Relaxed structures: RuO2

In RuO2, one Ru atom in 8 was replaced by Cu, W or Pt. All runs used one cell of 24 atoms, in which the atoms and the lattice relaxed.

RuO2 (Pa-3), relaxed in SG4 (VASP):
{"group": "Pa-3", "cell": {"a": 4.816}, "sites": [["O", "8c", 0.1491, 0.6491, 0.8509], ["Ru", "4a", 0, 0, 0]]}

RuO2 (Pa-3), relaxed in r2SCAN+SOC (our DFT code):
{"group": "Pa-3", "cell": {"a": 4.839}, "sites": [["O", "8c", 0.1492, 0.6492, 0.8508], ["Ru", "4a", 0, 0, 0]]}

Cu substituting for Ru in RuO2 (Pa-3), 1 in 8, relaxed in r2SCAN (our DFT code):
{"group": "R-3", "cell": {"a": 6.88, "c": 16.557}, "sites": [["Cu", "3a", 0, 0, 0], ["O", "6c", 0, 0, 0.1746], ["O", "6c", 0, 0, 0.3254], ["O", "18f", 0.0254, 0.2628, 0.4415], ["O", "18f", 0.0366, 0.28, 0.9403], ["Ru", "3b", 0, 0, 0.5], ["Ru", "9d", 0, 0.5, 0.5], ["Ru", "9e", 0, 0.5, 0]]}

Cu substituting for Ru in RuO2 (Pa-3), 1 in 8, relaxed in PBEsol (our DFT code):
{"group": "R-3", "cell": {"a": 6.848, "c": 16.506}, "sites": [["Cu", "3a", 0, 0, 0], ["O", "6c", 0, 0, 0.1748], ["O", "6c", 0, 0, 0.3253], ["O", "18f", 0.0248, 0.2625, 0.4415], ["O", "18f", 0.036, 0.2795, 0.9403], ["Ru", "3b", 0, 0, 0.5], ["Ru", "9d", 0, 0.5, 0.5], ["Ru", "9e", 0, 0.5, 0]]}

Cu substituting for Ru in RuO2 (Pa-3), 1 in 8, relaxed in SG4 (VASP):
{"group": "R-3", "cell": {"a": 6.849, "c": 16.507}, "sites": [["Cu", "3a", 0, 0, 0], ["O", "6c", 0, 0, 0.1748], ["O", "6c", 0, 0, 0.3253], ["O", "18f", 0.0249, 0.2625, 0.4415], ["O", "18f", 0.0363, 0.2798, 0.9403], ["Ru", "3b", 0, 0, 0.5], ["Ru", "9d", 0, 0.5, 0.5], ["Ru", "9e", 0, 0.5, 0]]}

Cu substituting for Ru in RuO2 (Pa-3), 1 in 8, relaxed in r2SCAN+SOC (our DFT code):
{"group": "R-3", "cell": {"a": 6.88, "c": 16.561}, "sites": [["Cu", "3a", 0, 0, 0], ["O", "6c", 0, 0, 0.1745], ["O", "6c", 0, 0, 0.3254], ["O", "18f", 0.0255, 0.2629, 0.4415], ["O", "18f", 0.0367, 0.28, 0.9404], ["Ru", "3b", 0, 0, 0.5], ["Ru", "9d", 0, 0.5, 0.5], ["Ru", "9e", 0, 0.5, 0]]}

Cu substituting for Ru in RuO2 (Pa-3), 1 in 8, relaxed in HSE06 (our DFT code):
{"group": "R-3", "cell": {"a": 6.852, "c": 16.426}, "sites": [["Cu", "3a", 0, 0, 0], ["O", "6c", 0, 0, 0.1746], ["O", "6c", 0, 0, 0.3246], ["O", "18f", 0.0241, 0.2617, 0.441], ["O", "18f", 0.037, 0.2839, 0.939], ["Ru", "3b", 0, 0, 0.5], ["Ru", "9d", 0, 0.5, 0.5], ["Ru", "9e", 0, 0.5, 0]]}

Cu substituting for Ru in RuO2 (Pa-3), 1 in 8, relaxed in HISS (our DFT code):
{"group": "R-3", "cell": {"a": 6.857, "c": 16.289}, "sites": [["Cu", "3a", 0, 0, 0], ["O", "6c", 0, 0, 0.1759], ["O", "6c", 0, 0, 0.3235], ["O", "18f", 0.0272, 0.2618, 0.4402], ["O", "18f", 0.0413, 0.284, 0.9371], ["Ru", "3b", 0, 0, 0.5], ["Ru", "9d", 0, 0.5, 0.5], ["Ru", "9e", 0, 0.5, 0]]}

W substituting for Ru in RuO2 (Pa-3), 1 in 8, relaxed in r2SCAN (our DFT code):
{"group": "R-3", "cell": {"a": 6.848, "c": 16.965}, "sites": [["O", "6c", 0, 0, 0.1746], ["O", "6c", 0, 0, 0.3244], ["O", "18f", 0.0309, 0.7721, 0.9418], ["O", "18f", 0.0369, 0.7687, 0.4415], ["Ru", "3b", 0, 0, 0.5], ["Ru", "9d", 0, 0.5, 0.5], ["Ru", "9e", 0, 0.5, 0], ["W", "3a", 0, 0, 0]]}

W substituting for Ru in RuO2 (Pa-3), 1 in 8, relaxed in PBEsol (our DFT code):
{"group": "R-3", "cell": {"a": 6.827, "c": 16.837}, "sites": [["O", "6c", 0, 0, 0.1739], ["O", "6c", 0, 0, 0.3244], ["O", "18f", 0.0311, 0.7697, 0.9417], ["O", "18f", 0.0361, 0.768, 0.4416], ["Ru", "3b", 0, 0, 0.5], ["Ru", "9d", 0, 0.5, 0.5], ["Ru", "9e", 0, 0.5, 0], ["W", "3a", 0, 0, 0]]}

W substituting for Ru in RuO2 (Pa-3), 1 in 8, relaxed in SG4 (VASP):
{"group": "R-3", "cell": {"a": 6.828, "c": 16.838}, "sites": [["O", "6c", 0, 0, 0.1737], ["O", "6c", 0, 0, 0.3244], ["O", "18f", 0.0312, 0.7693, 0.9416], ["O", "18f", 0.0361, 0.768, 0.4416], ["Ru", "3b", 0, 0, 0.5], ["Ru", "9d", 0, 0.5, 0.5], ["Ru", "9e", 0, 0.5, 0], ["W", "3a", 0, 0, 0]]}

W substituting for Ru in RuO2 (Pa-3), 1 in 8, relaxed in r2SCAN+SOC (our DFT code):
{"group": "R-3", "cell": {"a": 6.849, "c": 16.967}, "sites": [["O", "6c", 0, 0, 0.1746], ["O", "6c", 0, 0, 0.3244], ["O", "18f", 0.0311, 0.7722, 0.9419], ["O", "18f", 0.037, 0.7688, 0.4415], ["Ru", "3b", 0, 0, 0.5], ["Ru", "9d", 0, 0.5, 0.5], ["Ru", "9e", 0, 0.5, 0], ["W", "3a", 0, 0, 0]]}

W substituting for Ru in RuO2 (Pa-3), 1 in 8, relaxed in HSE06 (our DFT code):
{"group": "R-3", "cell": {"a": 6.802, "c": 16.882}, "sites": [["O", "6c", 0, 0, 0.1753], ["O", "6c", 0, 0, 0.3239], ["O", "18f", 0.0296, 0.7724, 0.9417], ["O", "18f", 0.036, 0.7681, 0.4413], ["Ru", "3b", 0, 0, 0.5], ["Ru", "9d", 0, 0.5, 0.5], ["Ru", "9e", 0, 0.5, 0], ["W", "3a", 0, 0, 0]]}

W substituting for Ru in RuO2 (Pa-3), 1 in 8, relaxed in HISS (our DFT code):
{"group": "R-3", "cell": {"a": 6.78, "c": 16.86}, "sites": [["O", "6c", 0, 0, 0.175], ["O", "6c", 0, 0, 0.3235], ["O", "18f", 0.029, 0.255, 0.942], ["O", "18f", 0.0369, 0.2697, 0.4411], ["Ru", "3b", 0, 0, 0.5], ["Ru", "9d", 0, 0.5, 0.5], ["Ru", "9e", 0, 0.5, 0], ["W", "3a", 0, 0, 0]]}

Pt substituting for Ru in RuO2 (Pa-3), 1 in 8, relaxed in r2SCAN (our DFT code):
{"group": "R-3", "cell": {"a": 6.867, "c": 16.753}, "sites": [["O", "6c", 0, 0, 0.1753], ["O", "6c", 0, 0, 0.3252], ["O", "18f", 0.0308, 0.2655, 0.4418], ["O", "18f", 0.0339, 0.2721, 0.9411], ["Pt", "3a", 0, 0, 0], ["Ru", "3b", 0, 0, 0.5], ["Ru", "9d", 0, 0.5, 0.5], ["Ru", "9e", 0, 0.5, 0]]}

Pt substituting for Ru in RuO2 (Pa-3), 1 in 8, relaxed in PBEsol (our DFT code):
{"group": "R-3", "cell": {"a": 6.838, "c": 16.681}, "sites": [["O", "6c", 0, 0, 0.1754], ["O", "6c", 0, 0, 0.3251], ["O", "18f", 0.0302, 0.2652, 0.4417], ["O", "18f", 0.0339, 0.2726, 0.9409], ["Pt", "3a", 0, 0, 0], ["Ru", "3b", 0, 0, 0.5], ["Ru", "9d", 0, 0.5, 0.5], ["Ru", "9e", 0, 0.5, 0]]}

Pt substituting for Ru in RuO2 (Pa-3), 1 in 8, relaxed in SG4 (VASP):
{"group": "R-3", "cell": {"a": 6.838, "c": 16.679}, "sites": [["O", "6c", 0, 0, 0.1754], ["O", "6c", 0, 0, 0.3252], ["O", "18f", 0.0303, 0.2652, 0.4418], ["O", "18f", 0.034, 0.2728, 0.9409], ["Pt", "3a", 0, 0, 0], ["Ru", "3b", 0, 0, 0.5], ["Ru", "9d", 0, 0.5, 0.5], ["Ru", "9e", 0, 0.5, 0]]}

Pt substituting for Ru in RuO2 (Pa-3), 1 in 8, relaxed in r2SCAN+SOC (our DFT code):
{"group": "R-3", "cell": {"a": 6.868, "c": 16.76}, "sites": [["O", "6c", 0, 0, 0.1753], ["O", "6c", 0, 0, 0.3252], ["O", "18f", 0.031, 0.2656, 0.4418], ["O", "18f", 0.0338, 0.2718, 0.9411], ["Pt", "3a", 0, 0, 0], ["Ru", "3b", 0, 0, 0.5], ["Ru", "9d", 0, 0.5, 0.5], ["Ru", "9e", 0, 0.5, 0]]}

Pt substituting for Ru in RuO2 (Pa-3), 1 in 8, relaxed in HSE06 (our DFT code):
{"group": "R-3", "cell": {"a": 6.817, "c": 16.63}, "sites": [["O", "6c", 0, 0, 0.1755], ["O", "6c", 0, 0, 0.3248], ["O", "18f", 0.0301, 0.2649, 0.4418], ["O", "18f", 0.0328, 0.2711, 0.9412], ["Pt", "3a", 0, 0, 0], ["Ru", "3b", 0, 0, 0.5], ["Ru", "9d", 0, 0.5, 0.5], ["Ru", "9e", 0, 0.5, 0]]}

Pt substituting for Ru in RuO2 (Pa-3), 1 in 8, relaxed in HISS (our DFT code):
{"group": "R-3", "cell": {"a": 6.773, "c": 16.783}, "sites": [["O", "6c", 0, 0, 0.1729], ["O", "6c", 0, 0, 0.3271], ["O", "18f", 0.0283, 0.756, 0.9437], ["O", "18f", 0.029, 0.7595, 0.4433], ["Pt", "3a", 0, 0, 0], ["Ru", "3b", 0, 0, 0.5], ["Ru", "9d", 0, 0.5, 0.5], ["Ru", "9e", 0, 0.5, 0]]}
